Relaxed structures: PbCdSTe

Films of PbCdSTe with (11-20) faces were cut to different thicknesses. Each has the bulk's composition, and bare surfaces. Indices refer to the conventional cell of the ordered crystal (R3m). The in-plane lattice was held at the bulk's, and all atoms relaxed.

The (11-20) surface of PbCdSTe (R3m), 4.3 Å film, relaxed in PBE:
8
Lattice="7.4285 -0.0007 0 -2.4547 6.9781 0 0 0 15.1351" pbc="T T F"
Te -1.018 3.081 6.14
S 3.891 0.123 6.607
Pb 3.565 5.326 6.65
Cd -0.205 5.426 7.418
Cd 1.022 1.937 7.717
Pb 4.793 1.836 8.485
S 2.664 3.612 8.528
Te -2.245 6.57 8.995

The (11-20) surface of PbCdSTe (R3m), 6.4 Å film, relaxed in PBE:
12
Lattice="7.4285 -0.0007 0 -2.4547 6.9781 0 0 0 17.2702" pbc="T T F"
Te -0.129 3.566 5.949
Pb 2.48 5.178 6.262
S 3.786 0.644 6.501
Cd 1.443 1.462 6.932
Pb 4.913 1.875 8.635
S 2.632 3.709 8.635
Cd -0.399 4.486 8.635
Te 5.049 6.606 8.635
Cd 1.443 1.462 10.338
S 3.786 0.644 10.769
Pb 2.48 5.178 11.008
Te -0.129 3.566 11.321

The (11-20) surface of PbCdSTe (R3m), 8.5 Å film, relaxed in PBE:
16
Lattice="7.4285 -0.0007 0 -2.4547 6.9781 0 0 0 19.4053" pbc="T T F"
Te -1.001 3.018 5.878
S 4.01 0.003 6.076
Pb 3.598 5.19 6.394
Cd -0.211 5.485 6.833
Cd 0.721 2.333 7.963
Pb 4.685 1.612 8.212
S 2.749 3.66 8.46
Te -2.085 6.611 8.644
Te -0.858 3.121 10.762
S 3.977 0.17 10.945
Pb 3.458 5.101 11.194
Cd -0.507 5.822 11.442
Cd 1.016 1.996 12.572
Pb 4.826 1.701 13.011
S 2.783 3.492 13.329
Te -2.228 6.507 13.528
